Relaxed structures: HfGe2SiO8

Biaxial strain was applied to HfGe2SiO8 in the (001) plane. Positive strain is tensile. Indices refer to the conventional cell of the ordered crystal (Pm). The atoms and the rest of the lattice relaxed, so that the only stress is the imposed one.

HfGe2SiO8 (Pm), -1.6% biaxial strain in the (001) plane, relaxed in PBEsol:
{"group": "Pm", "cell": {"a": 4.394, "b": 2.872, "c": 9.154, "beta": 90.39}, "sites": [["Ge", "1a", 0.0007, 0, 0.5074], ["Ge", "1b", 0.5025, 0.5, 0.264], ["Hf", "1a", 0.9985, 0, 0.9928], ["O", "1a", 0.3011, 0, 0.3554], ["O", "1a", 0.3093, 0, 0.822], ["O", "1a", 0.6891, 0, 0.6513], ["O", "1a", 0.7003, 0, 0.1714], ["O", "1b", 0.2079, 0.5, 0.5995], ["O", "1b", 0.2228, 0.5, 0.1018], ["O", "1b", 0.7624, 0.5, 0.8839], ["O", "1b", 0.808, 0.5, 0.4132], ["Si", "1b", 0.4975, 0.5, 0.7373]]}

HfGe2SiO8 (Pm), -0.8% biaxial strain in the (001) plane, relaxed in PBEsol:
{"group": "Pm", "cell": {"a": 4.429, "b": 2.895, "c": 9.075, "beta": 90.48}, "sites": [["Ge", "1a", 0.0009, 0, 0.5073], ["Ge", "1b", 0.5019, 0.5, 0.2641], ["Hf", "1a", 0.9984, 0, 0.9928], ["O", "1a", 0.3046, 0, 0.3573], ["O", "1a", 0.3139, 0, 0.8238], ["O", "1a", 0.6865, 0, 0.6495], ["O", "1a", 0.6947, 0, 0.1696], ["O", "1b", 0.2051, 0.5, 0.6012], ["O", "1b", 0.2176, 0.5, 0.1033], ["O", "1b", 0.766, 0.5, 0.8827], ["O", "1b", 0.8122, 0.5, 0.4112], ["Si", "1b", 0.4981, 0.5, 0.7372]]}

HfGe2SiO8 (Pm), +0.8% biaxial strain in the (001) plane, relaxed in PBEsol:
{"group": "Pm", "cell": {"a": 4.501, "b": 2.942, "c": 8.919, "beta": 90.66}, "sites": [["Ge", "1a", 0.0014, 0, 0.5071], ["Ge", "1b", 0.5008, 0.5, 0.2641], ["Hf", "1a", 0.9983, 0, 0.9928], ["O", "1a", 0.3095, 0, 0.3601], ["O", "1a", 0.3215, 0, 0.8269], ["O", "1a", 0.6834, 0, 0.6466], ["O", "1a", 0.6854, 0, 0.1664], ["O", "1b", 0.2015, 0.5, 0.6039], ["O", "1b", 0.2092, 0.5, 0.1057], ["O", "1b", 0.7715, 0.5, 0.8811], ["O", "1b", 0.8183, 0.5, 0.408], ["Si", "1b", 0.4992, 0.5, 0.7374]]}

HfGe2SiO8 (Pm), +1.6% biaxial strain in the (001) plane, relaxed in PBEsol:
{"group": "Pm", "cell": {"a": 4.536, "b": 2.966, "c": 8.846, "beta": 90.75}, "sites": [["Ge", "1a", 0.0016, 0, 0.507], ["Ge", "1b", 0.5005, 0.5, 0.2641], ["Hf", "1a", 0.9981, 0, 0.9928], ["O", "1a", 0.3109, 0, 0.3609], ["O", "1a", 0.324, 0, 0.8279], ["O", "1a", 0.6824, 0, 0.1655], ["O", "1a", 0.6827, 0, 0.6457], ["O", "1b", 0.2007, 0.5, 0.6047], ["O", "1b", 0.2065, 0.5, 0.1063], ["O", "1b", 0.7728, 0.5, 0.881], ["O", "1b", 0.8203, 0.5, 0.4068], ["Si", "1b", 0.4995, 0.5, 0.7375]]}

HfGe2SiO8 (Pm), +1.6% biaxial strain in the (001) plane, other dimensions held, relaxed in PBEsol:
{"group": "Pm", "cell": {"a": 4.536, "b": 2.966, "c": 8.996, "beta": 90.58}, "sites": [["Ge", "1a", 0.0015, 0, 0.5073], ["Ge", "1b", 0.5006, 0.5, 0.2639], ["Hf", "1a", 0.9983, 0, 0.9925], ["O", "1a", 0.3095, 0, 0.3594], ["O", "1a", 0.3221, 0, 0.8268], ["O", "1a", 0.684, 0, 0.6474], ["O", "1a", 0.6841, 0, 0.1665], ["O", "1b", 0.2025, 0.5, 0.6036], ["O", "1b", 0.2071, 0.5, 0.1047], ["O", "1b", 0.7719, 0.5, 0.8816], ["O", "1b", 0.8187, 0.5, 0.4087], ["Si", "1b", 0.4998, 0.5, 0.7378]]}
